TiVS2 (P-31m)

This crystal was modelled from TiS (P63/mmc) by replacing 50% of the Ti by V in an ordered pattern.

We optimised the atoms and lattice with plane-wave r2SCAN in VASP, keeping the symmetry. For comparison we relaxed it with PBEsol (GPAW), the machine-learned potential PET-OMat-S and vdW-DF2 (VASP).

Computing times, on virtual CPUs of a shared Intel Xeon server
Method | k-points | One run
r2SCAN (VASP) | 6×6×5 | not given
r2SCAN (GPAW) | 6×6×5 | 14 min on 8 CPUs
PBEsol (GPAW) | 6×6×5 | 2.4 min on 4 CPUs
vdW-DF2 (VASP) | 6×6×5 | not given
TPSS (Quantum ESPRESSO) | 6×6×5 | not given
PET-OMat-S | n/a | under 1 s on 1 CPU
PBEsol+DMFT (w2dynamics) | 8×8×6 | not given
One run is the wall time to compute the 12-atom cell from scratch, at fixed geometry with those k-points, plus any analysis of its bands, orbitals and charges, which differs between methods. DMFT's k-points and times are for primitive cells, which can have fewer atoms, and one run covers its bands and all the iterations of its loop.

The formation energy's elemental references include the S8 molecule. vdW-DF2 is the second nonlocal van der Waals functional, made for molecules. The density of states is a broadened average over interpolated bands, and can be 20% or more from the value at the Fermi level itself.

Property | r2SCAN | PBEsol | PET-OMat-S | vdW-DF2
Formation energy (eV/atom) | −1.293 | −1.313 | −1.157 | −1.107
Volume per atom (Å³) | 14.09 | 13.60 | 14.09 | 15.53
Bulk modulus (GPa) | n/a | n/a | 130 | n/a
Density of states within 0.4 eV of E_F (states/eV per atom) | 0.73 | 0.70 | n/a | 0.99

It has no band gap in r2SCAN, and the states at the Fermi level are mainly V d and Ti d. Dynamical mean-field theory (PBEsol+DMFT in w2dynamics; U = 3.7 eV and J = 0.57 eV on Ti d; U = 4.9 eV and J = 0.64 eV on V d; a static U of 3 eV on S p) describes the paramagnet at 600 K. Such results depend on U and J, and some true Mott insulators stay metals. The paramagnet is a Fermi liquid. It has a mass enhancement of 1.5 and no large unscreened d moment.

At 0 K, PET-OMat-S finds no imaginary vibration at the zone centre.

The crystal is trigonal, P-31m (No. 162), with a = 5.607 Å, c = 6.212 Å. Its sites are S 6k (0, 0.3337, 0.248); V 2c (1/3, 2/3, 0), 1b (0, 0, 1/2); Ti 1a (0, 0, 0), 2d (1/3, 2/3, 1/2).